Relaxed structures: MoMnF5

In MoMnF5, every F atom was replaced by Cl or Br. Each began in the structure of MoMnF5, and the atoms and the lattice relaxed within its symmetry.

MoMnCl5 (C2/c), spin-polarized, relaxed in PBEsol (GPAW):
{"group": "C2/c", "cell": {"a": 9.418, "b": 9.453, "c": 9.332, "beta": 120.21}, "sites": [["Cl", "4e", 0, 0.0768, 0.75], ["Cl", "8f", 0.0487, 0.2461, 0.477], ["Cl", "8f", 0.2097, 0.4553, 0.8408], ["Mn", "4e", 0, 0.3779, 0.25], ["Mo", "4a", 0, 0, 0]]}

MoMnBr5 (C2/c), spin-polarized, relaxed in PBEsol (GPAW):
{"group": "C2/c", "cell": {"a": 9.891, "b": 9.937, "c": 9.918, "beta": 119.78}, "sites": [["Br", "4e", 0, 0.1725, 0.25], ["Br", "8f", 0.1142, 0.2018, 0.657], ["Br", "8f", 0.1823, 0.5, 0.9825], ["Mn", "4e", 0, 0.3764, 0.75], ["Mo", "4d", 0.25, 0.25, 0.5]]}
